Relaxed structures: In3Ga3Al2Sb8

One point defect at a time was put into In3Ga3Al2Sb8: Ga vacancy (site 1 of 3); Sb vacancy (next to 4 Ga); F interstitial. The perfect cell has 48 atoms. Its lattice was held, and the atoms relaxed.

A neutral Ga vacancy (site 1 of 3) in In3Ga3Al2Sb8 (Cm), 48-atom cell, relaxed in r2SCAN:
47
Lattice="-6.6821 -3.8579 -0.0001 0.0008 -7.7172 0 2.2276 1.2861 29.1658" pbc="T T T"
Ga -4.454 -7.717 0.079
Ga -2.227 -3.858 0.079
Sb 0 0 0.353
Sb -4.455 -7.714 2.71
Sb -2.225 -3.86 2.71
In 0.003 -5.738 3.411
In -4.967 -4.845 3.41
In -1.718 -0.992 3.412
Sb 0.001 -5.161 6.301
Sb -4.468 -5.135 6.301
Sb -2.212 -1.277 6.302
Al -2.225 -6.431 7.145
Al -4.456 -2.573 7.146
Al 0.001 -2.57 7.145
Sb -2.24 -6.423 9.842
Sb -4.441 -2.564 9.842
Sb 0.001 -2.588 9.842
In -4.455 -7.717 10.932
In -2.228 -3.859 10.932
In -0.001 0 10.888
Sb 0 0 13.728
Sb -4.454 -7.716 13.758
Sb -2.227 -3.859 13.758
In 0 -5.153 14.825
In -4.462 -5.141 14.825
In -2.222 -1.283 14.825
Sb -4.456 -5.143 17.664
Sb 0.001 -5.146 17.664
Sb -2.225 -1.285 17.664
Ga -2.228 -6.431 18.512
Ga -4.454 -2.572 18.512
Ga 0 -2.573 18.512
Sb -2.227 -6.431 21.186
Sb -4.454 -2.572 21.188
Sb 0 -2.573 21.186
Al -4.455 -7.717 22.037
Al -2.227 -3.859 22.037
Al -0.001 0 22.035
Sb -4.453 -7.712 24.724
Sb -2.222 -3.86 24.724
Sb -0.004 -0.002 24.722
Ga 0.011 -5.151 25.572
Ga -4.454 -5.132 25.572
Ga -2.237 -1.291 25.572
Sb -4.453 -5.213 28.237
Sb -0.058 -5.109 28.237
Sb -2.168 -1.252 28.237

A neutral Ga vacancy (site 1 of 3) in In3Ga3Al2Sb8 (Cm), 48-atom cell, relaxed in PBEsol:
47
Lattice="-6.6564 -3.8431 -0.0008 0.0001 -7.6863 -0.0004 2.2215 1.2826 29.0366" pbc="T T T"
Ga -4.439 -7.684 0.081
Ga -2.218 -3.845 0.081
Sb 0.002 0.001 0.419
Sb -4.439 -7.685 2.71
Sb -2.219 -3.845 2.711
In -0.001 -5.731 3.357
In -4.963 -4.821 3.356
In -1.697 -0.98 3.357
Sb -4.454 -5.117 6.236
Sb -0.002 -5.142 6.236
Sb -2.206 -1.273 6.236
Al -2.218 -6.407 7.085
Al -4.442 -2.565 7.085
Al -0.002 -2.561 7.085
Sb -2.236 -6.397 9.779
Sb -4.423 -2.553 9.779
Sb -0.001 -2.581 9.779
In -0.001 -0.001 10.83
In -4.439 -7.687 10.88
In -2.22 -3.844 10.881
Sb -4.436 -7.685 13.692
Sb -2.217 -3.843 13.693
Sb 0.001 0.001 13.657
In -4.445 -5.118 14.769
In 0.001 -5.134 14.77
In -2.21 -1.276 14.769
Sb -4.435 -5.12 17.594
Sb 0.005 -5.124 17.594
Sb -2.212 -1.277 17.594
Ga -2.216 -6.402 18.429
Ga -4.432 -2.559 18.43
Ga 0.004 -2.561 18.429
Sb -2.215 -6.402 21.099
Sb -4.433 -2.559 21.103
Sb 0.005 -2.56 21.099
Al -4.433 -7.683 21.952
Al -2.214 -3.841 21.952
Al 0.003 0.002 21.951
Sb -4.434 -7.676 24.633
Sb -2.208 -3.846 24.634
Sb -0.005 -0.003 24.633
Ga -4.435 -5.107 25.473
Ga 0.017 -5.131 25.474
Ga -2.23 -1.288 25.474
Sb -4.436 -5.182 28.135
Sb -0.049 -5.094 28.135
Sb -2.161 -1.248 28.138

A neutral Sb vacancy (next to 4 Ga) in In3Ga3Al2Sb8 (Cm), 48-atom cell, relaxed in r2SCAN:
47
Lattice="-6.6821 -3.8579 -0.0001 0.0008 -7.7172 0 2.2276 1.2861 29.1658" pbc="T T T"
Sb -4.456 -7.747 2.264
Sb -2.254 -3.844 2.264
Sb 0.024 0.014 2.266
In -4.456 -5.145 3.374
In 0 -5.146 3.374
In -2.23 -1.288 3.375
Sb -4.455 -5.154 6.246
Sb -0.008 -5.14 6.246
Sb -2.22 -1.282 6.248
Al -2.228 -6.431 7.116
Al -4.456 -2.573 7.092
Al 0 -2.573 7.116
Sb -2.227 -6.429 9.81
Sb -4.457 -2.573 9.793
Sb 0.002 -2.573 9.81
In -4.453 -7.722 10.897
In -2.231 -3.854 10.897
In 0 0 10.897
Sb -4.449 -7.72 13.734
Sb -2.227 -3.852 13.734
Sb -0.002 -0.001 13.735
In -4.454 -5.145 14.828
In 0 -5.144 14.828
In -2.226 -1.285 14.851
Sb -4.453 -5.144 17.67
Sb 0.002 -5.144 17.67
Sb -2.225 -1.284 17.701
Ga -2.226 -6.418 18.557
Ga -4.463 -2.577 18.555
Ga 0.012 -2.577 18.557
Sb -2.225 -6.402 21.234
Sb -4.477 -2.585 21.233
Sb 0.026 -2.585 21.234
Al -4.412 -7.739 22.11
Al -2.225 -3.811 22.11
Al -0.039 -0.022 22.11
Sb -4.384 -7.756 24.8
Sb -2.225 -3.778 24.8
Sb -0.067 -0.039 24.8
Ga -4.453 -5.143 25.487
Ga 0.002 -5.144 25.487
Ga -2.227 -1.286 26.137
Sb -4.457 -5.144 28.119
Sb -0.001 -5.147 28.119
Ga -2.23 -6.615 28.724
Ga -4.296 -2.48 28.726
Ga -0.161 -2.483 28.724

A neutral Sb vacancy (next to 4 Ga) in In3Ga3Al2Sb8 (Cm), 48-atom cell, relaxed in PBEsol:
47
Lattice="-6.6564 -3.8431 -0.0008 0.0001 -7.6863 -0.0004 2.2215 1.2826 29.0366" pbc="T T T"
Sb -4.439 -7.707 2.191
Sb -2.237 -3.834 2.192
Sb 0.017 0.01 2.195
In -4.438 -5.107 3.323
In 0.014 -5.133 3.323
In -2.236 -1.291 3.324
Sb -4.436 -5.135 6.185
Sb -0.009 -5.118 6.186
Sb -2.208 -1.275 6.188
Al -4.438 -2.562 7.034
Al -2.218 -6.404 7.062
Al 0.002 -2.562 7.063
Sb -4.439 -2.563 9.735
Sb -2.218 -6.402 9.756
Sb 0.003 -2.563 9.756
In -4.434 -7.692 10.849
In -2.222 -3.837 10.849
In 0.001 0.001 10.85
Sb -4.429 -7.69 13.676
Sb -2.218 -3.834 13.676
Sb -0.002 -0.001 13.678
In -4.436 -5.124 14.778
In 0.001 -5.122 14.778
In -2.216 -1.279 14.809
Sb -4.434 -5.123 17.609
Sb 0.003 -5.122 17.61
Sb -2.214 -1.278 17.651
Ga -2.216 -6.389 18.493
Ga -4.447 -2.568 18.49
Ga 0.015 -2.568 18.493
Sb -2.215 -6.368 21.167
Sb -4.465 -2.578 21.166
Sb 0.034 -2.578 21.167
Al -4.386 -7.712 22.048
Al -2.216 -3.786 22.049
Al -0.046 -0.026 22.049
Sb -4.344 -7.736 24.738
Sb -2.215 -3.737 24.738
Sb -0.087 -0.05 24.739
Ga -4.434 -5.122 25.38
Ga 0.004 -5.123 25.381
Ga -2.216 -1.28 26.174
Sb -4.44 -5.123 28.006
Sb 0 -5.127 28.007
Ga -2.222 -6.675 28.519
Ga -4.203 -2.427 28.523
Ga -0.235 -2.43 28.52

A neutral F interstitial in In3Ga3Al2Sb8 (Cm), 48-atom cell, relaxed in r2SCAN:
49
Lattice="-6.6821 -3.8579 -0.0001 0.0008 -7.7172 0 2.2276 1.2861 29.1658" pbc="T T T"
Sb -4.455 -7.77 2.439
Sb -2.225 -3.905 2.44
Sb 0.006 -0.053 2.44
In -4.449 -5.199 3.5
In -0.004 -5.2 3.5
In -2.227 -1.333 3.5
Sb -4.449 -5.2 6.323
Sb -0.004 -5.2 6.323
Sb -2.227 -1.332 6.323
Al -4.455 -2.625 7.15
Al 0 -2.625 7.15
Al -2.227 -6.484 7.19
Sb -4.454 -2.624 9.798
Sb 0.001 -2.624 9.798
Sb -2.226 -6.483 9.856
In -4.47 -7.778 10.898
In -2.228 -3.894 10.899
In 0.014 -0.061 10.899
Sb -4.624 -7.868 13.684
Sb -2.226 -3.712 13.684
Sb 0.172 -0.151 13.684
In -2.229 -8.762 14.803
In -4.201 -5.346 14.803
In -0.261 -5.348 14.802
F -2.227 -6.484 15.602
Sb -4.475 -5.183 17.627
Sb 0.024 -5.184 17.627
Sb -2.226 -1.363 17.628
Ga -2.227 -6.483 18.39
Ga -4.455 -2.624 18.457
Ga 0.001 -2.625 18.457
Sb -2.226 -6.483 21.1
Sb -4.454 -2.624 21.132
Sb 0.001 -2.625 21.132
Al -4.445 -7.764 21.947
Al -2.227 -3.922 21.947
Al -0.01 -0.047 21.947
Sb -4.454 -7.769 24.631
Sb -2.227 -3.911 24.631
Sb 0 -0.052 24.631
Ga -4.455 -5.197 25.464
Ga 0 -5.198 25.466
Ga -2.228 -1.339 25.464
Sb -4.454 -5.196 28.124
Sb 0.001 -5.197 28.126
Sb -2.227 -1.338 28.124
Ga -2.228 -6.484 28.956
Ga -4.454 -2.625 28.956
Ga 0 -2.624 28.956

A neutral F interstitial in In3Ga3Al2Sb8 (Cm), 48-atom cell, relaxed in PBEsol:
49
Lattice="-6.6564 -3.8431 -0.0008 0.0001 -7.6863 -0.0004 2.2215 1.2826 29.0366" pbc="T T T"
Sb -4.438 -7.739 2.427
Sb -2.216 -3.891 2.428
Sb 0.006 -0.052 2.429
In -4.433 -5.178 3.489
In -0.003 -5.178 3.489
In -2.218 -1.328 3.489
Sb -4.431 -5.179 6.297
Sb -0.004 -5.179 6.297
Sb -2.218 -1.327 6.297
Al -4.437 -2.614 7.122
Al 0 -2.614 7.122
Al -2.219 -6.457 7.161
Sb -2.217 -6.457 9.819
Sb -4.436 -2.614 9.765
Sb 0.001 -2.613 9.766
In -4.45 -7.746 10.856
In -2.219 -3.881 10.859
In 0.013 -0.06 10.859
Sb -4.605 -7.835 13.631
Sb -2.217 -3.698 13.632
Sb 0.172 -0.149 13.633
In -2.219 -8.736 14.736
In -4.192 -5.318 14.736
In -0.248 -5.32 14.737
F -2.218 -6.457 15.606
Sb -4.466 -5.157 17.544
Sb 0.034 -5.157 17.544
Sb -2.216 -1.368 17.544
Ga -2.217 -6.456 18.253
Ga -4.436 -2.613 18.375
Ga 0.002 -2.613 18.375
Sb -2.217 -6.456 20.971
Sb -4.435 -2.613 21.038
Sb 0.002 -2.613 21.038
Al -4.42 -7.728 21.839
Al -2.217 -3.914 21.84
Al -0.015 -0.042 21.84
Sb -4.435 -7.737 24.517
Sb -2.217 -3.896 24.517
Sb 0.001 -0.05 24.517
Ga -4.437 -5.176 25.343
Ga 0.001 -5.176 25.345
Ga -2.218 -1.333 25.343
Sb -4.435 -5.175 27.995
Sb 0.003 -5.175 27.997
Sb -2.216 -1.332 27.995
Ga -2.218 -6.457 28.821
Ga -4.435 -2.614 28.823
Ga 0.002 -2.613 28.823
